Magnetic moments of EuBF4Cl (Pmn21)

The starting structure is that of BaBF4Cl (Pmn21), with Ba replaced by Eu.

VASP relaxed the atoms and the lattice in PBE+U, with PBE PAW potentials (B, F, Cl, Eu), a 520 eV cutoff, Gaussian smearing of 0.05 eV, U = 6 eV on Eu f and 5×3×5 k-points along the computed cell's own vectors. The spins are collinear and spin–orbit coupling is left out, so no moment has an orbital part. An atom's moment is the part within a sphere round it, so the atoms' moments needn't add up to the cell's. In a test, a search of spin orders like the one below ended with antiparallel spins for three in four known antiferromagnets, and with parallel ones for seven in eight ferromagnets.

Computing times, on virtual CPUs of a shared Intel Xeon server
Method | k-points | Work | Runs | Total CPU time
PBE+U (VASP) | 5×3×5 | 1 cell of 14 atoms, relaxed | 8 | 7.3 h
A total includes any relaxation, mostly from another method's geometry, and further runs for band edges, spin states, other properties or references, whose cells and meshes can differ.

A machine-learned potential finds that the relaxed structure, once disturbed, distorts and gains about 12 meV per atom or more. The PBE+U formation energy is against the pure elements, each relaxed by the same method. It includes the fitted corrections of Wang et al. (2021) that the Materials Project uses: −0.462 eV for each F and −0.614 eV for each Cl. In a test on known compounds, such values lay typically 0.05 eV per atom from measured enthalpies, and over 0.18 in one case of ten. It doesn't show whether the crystal is stable against other compounds.

Net spin moment of the 14-atom cell: PBE+U gives 14.00 μB
Formation energy: PBE+U gives −3.377 eV/atom
Volume: PBE+U gives 15.31 Å³ per atom

In PBE+U the state given has parallel spins, and a gap at the computed k-points. Its spins started with sizes of 7 μB on Eu. The crystal was first relaxed from a start with parallel spins, and two other patterns of signs were then tried at that geometry. The first state is the one given. The nearest other had antiparallel spins that cancel, and lay within 1 meV per atom of Eu of it, above or below. So small a difference leaves the true order open. The relaxation kept the symmetry of the atoms and their starting spins. Any distortions of under 0.02 Å were then averaged out.

The crystal is orthorhombic (Pmn21). Its 14-atom cell in fractional coordinates:
a, b, c = 5.164, 9.034, 4.595 Å; α, β, γ = 90°, 90°, 90°
B 0 0.1302 0.8945
B 0.5 0.8698 0.3945
F 0 0.1423 0.5887
F 0.5 0.8577 0.0887
F 0.7735 0.2032 0.0007
F 0.2265 0.2032 0.0007
F 0.7265 0.7968 0.5007
F 0.2735 0.7968 0.5007
F 0 0.9814 0.9847
F 0.5 0.0186 0.4847
Cl 0 0.4792 0.4578
Cl 0.5 0.5208 0.9578
Eu 0.5 0.3036 0.4557
Eu 0 0.6964 0.9557

Spin moments in μB, in the same order of atoms:
PBE+U: 0.00 0.00 0.00 0.00 0.00 0.00 0.00 0.00 0.00 0.00 −0.02 −0.02 6.74 6.74